Relaxed structures: CoAg3

In CoAg3, every Co atom was replaced by Ni, Ru or Pt. Each began in the structure of CoAg3, and the atoms and the lattice relaxed within its symmetry.

PtAg3 (Cmmm), unstable to distortion according to a learned potential, relaxed in PBEsol (VASP):
{"group": "Cmmm", "cell": {"a": 2.857, "b": 4.735, "c": 9.57}, "sites": [["Ag", "2d", 0, 0, 0.5], ["Ag", "4l", 0, 0.5, 0.2479], ["Pt", "2a", 0, 0, 0]]}

PtAg3 (Cmmm), held on the lattice of CoAg3, relaxed in PBEsol (VASP):
{"group": "Cmmm", "cell": {"a": 2.917, "b": 4.56, "c": 9.214}, "sites": [["Ag", "2d", 0, 0, 0.5], ["Ag", "4l", 0, 0.5, 0.2493], ["Pt", "2a", 0, 0, 0]]}
